Relaxed structures: Hf3ZrSe6Te2

One point defect at a time was put into Hf3ZrSe6Te2: Se vacancy (site 1 of 6); Se vacancy (site 2 of 6); Se vacancy (site 5 of 6). The perfect cell has 24 atoms. Its lattice was held, and the atoms relaxed.

A neutral Se vacancy (site 1 of 6) in Hf3ZrSe6Te2 (Pm), 24-atom cell, spin-polarized, relaxed in PBE+D3(BJ) (VASP):
23
Lattice="-6.5032 3.7571 -0.0211 6.5032 3.7571 0.0211 -0.0409 -3.7571 -12.5484" pbc="T T T"
Hf -0.11 0 -12.464
Hf 6.352 0 -12.474
Se 2.1 0 -10.954
Se -1.193 -1.893 -10.913
Se -1.193 1.893 -10.913
Te -5.387 1.851 -8.113
Te 1.116 1.906 -8.092
Se -2.132 0 -7.825
Se -2.138 3.757 -7.818
Hf -0.013 0 -6.233
Zr -3.208 1.884 -6.222
Zr 3.295 1.873 -6.201
Hf -0.016 3.757 -6.183
Se 2.15 0 -4.658
Se -1.037 1.864 -4.642
Se 5.466 1.893 -4.621
Se 2.15 3.757 -4.637
Te 1.047 1.864 -1.77
Te 1.047 5.65 -1.77
Se 4.306 3.757 -1.568
Se -2.232 3.757 -1.508
Hf 3.266 1.933 0.01
Hf 3.266 5.581 0.01

A neutral Se vacancy (site 2 of 6) in Hf3ZrSe6Te2 (Pm), 24-atom cell, spin-polarized, relaxed in PBE+D3(BJ) (VASP):
23
Lattice="-6.5032 3.7571 -0.0211 6.5032 3.7571 0.0211 -0.0409 -3.7571 -12.5484" pbc="T T T"
Hf -3.228 -1.878 -12.506
Hf -0.047 0 -12.459
Hf -3.228 1.878 -12.506
Hf -0.027 3.757 -12.506
Se -4.359 0 -10.977
Se -1.086 -1.89 -10.925
Se 2.151 0 -10.941
Se -1.086 1.89 -10.925
Te -5.47 1.87 -8.075
Te 1.033 1.887 -8.054
Se -2.224 3.757 -7.872
Se -2.234 0 -7.797
Zr -3.262 1.919 -6.25
Hf -0.151 3.757 -6.261
Hf -0.093 0 -6.196
Zr 3.241 1.838 -6.229
Se 2.101 0 -4.653
Se 5.381 1.85 -4.611
Se -1.122 1.907 -4.632
Te 1.138 1.902 -1.807
Te 1.138 5.613 -1.807
Se -2.13 3.757 -1.531
Se 4.368 3.757 -1.517

A neutral Se vacancy (site 5 of 6) in Hf3ZrSe6Te2 (Pm), 24-atom cell, spin-polarized, relaxed in PBE+D3(BJ) (VASP):
23
Lattice="-6.5032 3.7571 -0.0211 6.5032 3.7571 0.0211 -0.0409 -3.7571 -12.5484" pbc="T T T"
Hf -3.271 -1.828 -12.485
Hf -0.056 0 -12.487
Hf -3.271 1.828 -12.485
Hf -0.002 3.757 -12.439
Se 2.165 0 -10.984
Se -1.124 -1.896 -10.937
Se -4.356 0 -10.927
Se -1.124 1.896 -10.937
Te -5.46 1.884 -8.104
Te 1.043 1.873 -8.083
Se -2.185 0 -7.848
Se -2.178 3.757 -7.841
Hf -0.068 0 -6.201
Zr -3.258 1.876 -6.249
Zr 3.245 1.881 -6.228
Hf -0.075 3.757 -6.202
Se 2.105 0 -4.671
Se 2.11 3.757 -4.672
Se -1.104 1.878 -4.641
Se 5.399 1.879 -4.62
Te 1.108 1.865 -1.791
Te 1.108 5.649 -1.791
Se -2.165 3.757 -1.552
